Relaxed structures: KNbO3

A uniaxial stress strained KNbO3 along [11-20]. Positive strain is tensile. The atoms and the rest of the lattice relaxed, so that the only stress is the imposed one.

KNbO3 (R3m), -2% uniaxial strain along [11-20], relaxed in PBEsol (VASP):
{"group": "Cm", "cell": {"a": 5.659, "b": 5.543, "c": 4.066, "beta": 90.15}, "sites": [["K", "2a", 0.0073, 0.5, 0.4997], ["Nb", "2a", 0.0012, 0, 0.0155], ["O", "2a", 0.0139, 0, 0.4744], ["O", "4b", 0.267, 0.2487, 0.9771]]}

KNbO3 (R3m), -1% uniaxial strain along [11-20], relaxed in PBEsol (VASP):
{"group": "Cm", "cell": {"a": 5.651, "b": 5.6, "c": 4.042, "beta": 90.16}, "sites": [["K", "2a", 0.0067, 0.5, 0.4985], ["Nb", "2a", 0.4988, 0.5, 0.0126], ["O", "2a", 0.0152, 0, 0.476], ["O", "4b", 0.2679, 0.2493, 0.9783]]}

KNbO3 (R3m), +1% uniaxial strain along [11-20], relaxed in PBEsol (VASP):
{"group": "Cm", "cell": {"a": 5.678, "b": 5.713, "c": 3.971, "beta": 90.09}, "sites": [["K", "2a", 0.0032, 0.5, 0.4926], ["Nb", "2a", 0.4907, 0.5, 0.9995], ["O", "2a", 0.022, 0, 0.4833], ["O", "4b", 0.2703, 0.2524, 0.9841]]}

KNbO3 (R3m), +2% uniaxial strain along [11-20], relaxed in PBEsol (VASP):
{"group": "Cm", "cell": {"a": 5.692, "b": 5.77, "c": 3.948, "beta": 90.01}, "sites": [["K", "2a", 0.0018, 0.5, 0.4889], ["Nb", "2a", 0.4879, 0.5, 0.9893], ["O", "2a", 0.025, 0, 0.4885], ["O", "4b", 0.2708, 0.2543, 0.9885]]}

KNbO3 (R3m), +2% uniaxial strain along [11-20], other dimensions held, relaxed in PBEsol (VASP):
{"group": "Cm", "cell": {"a": 5.666, "b": 5.77, "c": 4.003, "beta": 90.14}, "sites": [["K", "2a", 0.003, 0.5, 0.4944], ["Nb", "2a", 0.4903, 0.5, 0.0036], ["O", "2a", 0.0211, 0, 0.4802], ["O", "4b", 0.271, 0.2534, 0.9827]]}
